La4PtNi3 (Pmm2)

This crystal was built from La4PtPd3 (Pmm2) by replacing Pd by Ni.

We optimised the atoms and lattice with plane-wave r2SCAN, keeping the symmetry. For comparison we relaxed it with the hybrid HISS, PBEsol and the machine-learned potential PET-OMat-S.

Computing times, on virtual CPUs of a shared AMD EPYC server
Method | k-points | One run
r2SCAN | 9×8×3 | 1.8 min on 1 CPU
PBEsol | 9×8×3 | 90 s on 1 CPU
r2SCAN+rVV10 | 9×8×3 | 1.8 min on 1 CPU
HISS | 7×7×3 | 1.7 min on 4 CPUs
PET-OMat-S | n/a | under 1 s on 1 CPU
One run is the wall time to compute the 8-atom cell from scratch, at fixed geometry with those k-points, plus any analysis of its bands, orbitals and charges, which differs between methods.

The properties listed below are for a state with no moment on Ni. HISS tends to make a metal's bands too wide and its moments too large, so a GGA is often nearer to measurement. HISS is a doubly range-separated hybrid on PBE, with exact exchange only at middle range. The density of states is a broadened average over interpolated bands, and can be 20% or more from the value at the Fermi level itself.

The crystal is orthorhombic (Pmm2). Its primitive cell in POSCAR format:
La4PtNi3
1.0
3.9126 0 0
0 4.4244 0
0 0 10.8286
Ni La Pt
3 4 1
Direct
0 0 0.7033
0 0.5 0.5622
0.5 0 0.2216
0 0 0.9992
0 0.5 0.2769
0.5 0 0.4997
0.5 0.5 0.7624
0.5 0.5 0.0545

At 0 K, PBEsol finds no imaginary vibration at the zone centre.

Formation energy (eV/atom): r2SCAN gives −0.514, PBEsol gives −0.486, PET-OMat-S gives −0.533
Volume per atom (Å³): r2SCAN gives 23.43, HISS gives 23.69, PBEsol gives 22.43, PET-OMat-S gives 23.51
Bulk modulus (GPa): r2SCAN gives 64, PBEsol gives 70, PET-OMat-S gives 60
Density of states within 0.4 eV of E_F (states/eV per atom): r2SCAN gives 0.77, HISS gives 0.59, PBEsol gives 0.81
Shear modulus (GPa): r2SCAN gives 15, PBEsol gives 19, PET-OMat-S gives 12
Debye temperature from elasticity (K): r2SCAN gives 161, PBEsol gives 176, PET-OMat-S gives 142

It has no band gap in r2SCAN. It has none in HISS either.